Relaxed structures: SrPdCuGe2

In SrPdCuGe2, one Ge atom in 10 was replaced by Zn, In or Sn. All runs used one cell of 25 atoms, in which the atoms and the lattice relaxed.

SrPdCuGe2 (I-4m2), relaxed in PBEsol:
{"group": "I-4m2", "cell": {"a": 4.302, "c": 10.136}, "sites": [["Cu", "2c", 0, 0.5, 0.25], ["Ge", "4e", 0, 0, 0.3724], ["Pd", "2d", 0, 0.5, 0.75], ["Sr", "2a", 0, 0, 0]]}

Zn substituting for Ge in SrPdCuGe2 (I-4m2), 1 in 10, relaxed in r2SCAN:
25
Lattice="2.1737 -6.5379 5.1003 6.5118 2.1762 5.1003 -6.5118 -2.1762 5.1003" pbc="T T T"
Pd 1.999 0.028 2.511
Cu -0.054 -2.151 2.564
Sr 2.19 -2.168 5.08
Sr -2.17 -2.178 5.182
Ge 4.342 -0.002 6.318
Ge -0.01 -4.405 6.457
Ge -4.347 -4.35 6.464
Ge 4.356 -4.313 6.457
Ge 0.007 -0.006 6.464
Cu -2.18 -4.533 7.592
Pd 0.172 -2.208 7.611
Pd -0.021 -6.613 7.656
Cu 2.173 -4.359 7.676
Pd 4.367 -2.105 7.656
Cu 2.226 -0.029 7.664
Zn -2.17 -2.178 8.662
Ge -2.164 -6.586 8.941
Ge 6.509 -2.132 8.941
Ge 2.098 -6.537 8.957
Ge 2.247 -2.181 8.957
Sr 4.347 -4.394 10.176
Sr -0.001 -4.324 10.176
Sr -0.018 -0.012 10.18
Cu 0.014 -6.361 12.692
Pd 2.173 -4.359 12.776

Zn substituting for Ge in SrPdCuGe2 (I-4m2), 1 in 10, relaxed in PBEsol:
25
Lattice="2.1576 -6.4816 5.0617 6.4594 2.156 5.0617 -6.4594 -2.156 5.0617" pbc="T T T"
Cu -0.064 -2.131 2.54
Pd 1.982 0.034 2.494
Sr 2.173 -2.149 5.037
Sr -2.152 -2.159 5.151
Ge 4.307 -0.003 6.239
Ge -0.01 -4.374 6.408
Ge -4.319 -4.307 6.417
Ge 4.323 -4.269 6.408
Ge 0.015 -0.01 6.417
Cu -2.164 -4.482 7.543
Pd -0.022 -6.568 7.594
Cu 2.156 -4.322 7.617
Pd 0.173 -2.196 7.556
Pd 4.335 -2.075 7.594
Cu 2.219 -0.031 7.602
Zn -2.152 -2.159 8.616
Ge -2.147 -6.53 8.874
Ge 2.08 -6.48 8.892
Ge 2.232 -2.163 8.892
Ge 6.459 -2.113 8.874
Sr 4.312 -4.352 10.099
Sr 0 -4.291 10.099
Sr -0.018 -0.012 10.099
Cu 0.017 -6.317 12.605
Pd 2.156 -4.322 12.678

In substituting for Ge in SrPdCuGe2 (I-4m2), 1 in 10, relaxed in r2SCAN:
25
Lattice="2.1872 -6.5728 5.1275 6.559 2.1901 5.1275 -6.559 -2.1901 5.1275" pbc="T T T"
Pd 1.845 0.033 2.48
Cu -0.049 -2.127 2.582
Sr 2.219 -2.19 5.091
Sr -2.186 -2.191 5.187
Ge 4.373 -0.001 6.411
Ge -4.365 -4.362 6.514
Ge -0.027 -4.415 6.5
Ge 4.401 -4.349 6.5
Ge -0.007 -0.019 6.514
Cu -2.197 -4.701 7.615
Pd 0.341 -2.224 7.607
Pd -0.068 -6.625 7.706
Cu 2.187 -4.382 7.727
Pd 4.442 -2.138 7.706
Cu 2.235 -0.064 7.709
In -2.186 -2.191 8.628
Ge -2.193 -6.682 9.011
Ge 2.046 -6.57 9.036
Ge 2.328 -2.194 9.036
Ge 6.567 -2.082 9.011
Sr 4.363 -4.419 10.233
Sr 0.011 -4.345 10.233
Cu 0.012 -6.253 12.743
Pd 2.187 -4.382 12.848
Sr 2.155 -6.574 15.346

In substituting for Ge in SrPdCuGe2 (I-4m2), 1 in 10, relaxed in PBEsol:
25
Lattice="2.1708 -6.5226 5.0837 6.5092 2.1732 5.0837 -6.5092 -2.1732 5.0837" pbc="T T T"
Pd 1.825 0.035 2.458
Cu -0.058 -2.107 2.556
Sr 2.207 -2.169 5.044
Sr -2.17 -2.174 5.15
Ge 4.34 -0.001 6.33
Ge -0.029 -4.388 6.451
Ge -4.338 -4.329 6.462
Ge 4.37 -4.309 6.451
Ge -0.001 -0.019 6.462
Pd 0.345 -2.21 7.542
Pd -0.077 -6.587 7.637
Cu -2.185 -4.671 7.555
Pd 4.417 -2.11 7.637
Cu 2.228 -0.068 7.64
Cu 2.17 -4.349 7.66
In -2.17 -2.174 8.553
Ge -2.183 -6.643 8.942
Ge 6.524 -2.054 8.942
Ge 2.021 -6.517 8.961
Ge 2.32 -2.18 8.961
Sr 4.332 -4.386 10.141
Sr 0.009 -4.311 10.141
Cu 0.017 -6.199 12.638
Pd 2.17 -4.349 12.738
Sr 2.134 -6.528 15.212

Sn substituting for Ge in SrPdCuGe2 (I-4m2), 1 in 10, relaxed in r2SCAN:
25
Lattice="2.1865 -6.5608 5.1273 6.5549 2.1854 5.1273 -6.5549 -2.1854 5.1273" pbc="T T T"
Pd 1.918 0.026 2.501
Cu -0.018 -2.13 2.577
Sr 2.203 -2.193 5.103
Sr -2.185 -2.186 5.178
Ge -4.363 -4.361 6.479
Ge -0.013 -4.398 6.461
Ge 4.385 -4.35 6.461
Ge -0.007 -0.011 6.479
Ge 4.37 -0.001 6.456
Cu -2.186 -4.615 7.637
Pd 0.268 -2.214 7.628
Pd -0.057 -6.579 7.706
Cu 2.186 -4.374 7.705
Pd 4.429 -2.169 7.706
Cu 2.203 -0.057 7.704
Sn -2.185 -2.186 8.759
Ge -2.197 -6.648 8.984
Ge 2.079 -6.554 9.008
Ge 2.293 -2.194 9.008
Ge 6.569 -2.101 8.984
Sr 0.011 -4.359 10.246
Sr 4.361 -4.389 10.246
Cu 0.003 -6.319 12.764
Pd 2.186 -4.374 12.829
Sr 2.169 -6.555 15.357

Sn substituting for Ge in SrPdCuGe2 (I-4m2), 1 in 10, relaxed in PBEsol:
25
Lattice="2.1692 -6.5076 5.09 6.502 2.1673 5.09 -6.502 -2.1673 5.09" pbc="T T T"
Pd 1.888 0.029 2.482
Cu -0.028 -2.107 2.555
Sr -2.167 -2.168 5.147
Sr 2.191 -2.172 5.061
Ge -0.014 -4.367 6.421
Ge -4.331 -4.324 6.438
Ge 4.351 -4.311 6.421
Ge -0.003 -0.013 6.438
Ge 4.335 -0.001 6.387
Pd -0.064 -6.537 7.648
Cu -2.171 -4.592 7.581
Pd 0.28 -2.199 7.572
Pd 4.401 -2.141 7.648
Cu 2.196 -0.063 7.645
Cu 2.169 -4.339 7.651
Sn -2.167 -2.168 8.674
Ge -2.183 -6.608 8.928
Ge 2.049 -6.499 8.95
Ge 2.288 -2.178 8.95
Ge 6.52 -2.07 8.928
Sr 4.328 -4.356 10.167
Sr 0.009 -4.321 10.167
Cu 0.006 -6.252 12.671
Pd 2.169 -4.339 12.738
Sr 2.146 -6.506 15.241
